Crystal record: ZrTiSSe3 (Cm)

This crystal was derived from ZrSnSSe3 (Cm; itself made from SnSe2 by substitution) by replacing Sn by Ti.

Structure relaxed by r2SCAN+D3(BJ) in our DFT code. Also run on that structure: the hybrid HISS (our DFT code). Relaxed separately: the hybrid HSE06+D3(BJ) (our DFT code) and rVV10 (our DFT code).

Computing times, on virtual CPUs of a shared AMD EPYC server
Method | k-points | One run
r2SCAN+D3(BJ) (our DFT code) | 10×6×10 | 1.9 min on 2 CPUs
r2SCAN+D3(BJ) (VASP) | 10×6×10 | not given
rVV10 (our DFT code) | 10×6×10 | 2.5 min on 1 CPU
r2SCAN (our DFT code) | 10×6×10 | 2.4 min on 1 CPU
HISS (our DFT code) | 5×4×5 | 73 s on 2 CPUs
HSE06+D3(BJ) (our DFT code) | 10×6×10 | 95 s on 8 CPUs
One run is the wall time to compute the 6-atom cell from scratch, at fixed geometry with those k-points, plus any analysis of its bands, orbitals and charges, which differs between methods.

The formation energy's elemental references include the S8 molecule. HSE06+D3(BJ) (our DFT code): In tests on layered crystals, this functional made a layer's own lattice about 1% too small, and put the layers about 3% too close. HISS is a doubly range-separated hybrid on PBE, with exact exchange only at middle range. The density of states is a broadened average over interpolated bands, and can be 20% or more from the value at the Fermi level itself.

Monoclinic, Cm (No. 8), with a = 13.616 Å, b = 3.635 Å, c = 6.301 Å, β = 116.9°
S 2a (0.3872, 0, 0.738)
Se 2a (0.6247, 0, 0.281), 2a (0.1278, 0, 0.801), 2a (0.8674, 0, 0.188)
Zr 2a (0.4953, 0, 0.498)
Ti 2a (0.9976, 0, 0.994)

Method | Band gap (eV) | Formation energy (eV/atom) | Volume per atom (Å³) | Density of states within 0.4 eV of E_F (states/eV per atom)
r2SCAN+D3(BJ) | 0.07 | −1.487 | 23.17 | n/a
HSE06+D3(BJ) | 0.22 | −1.463 | 21.58 | n/a
rVV10 | 0.00 | −1.269 | 23.72 | 0.26
HISS | 0.80 | n/a | n/a | n/a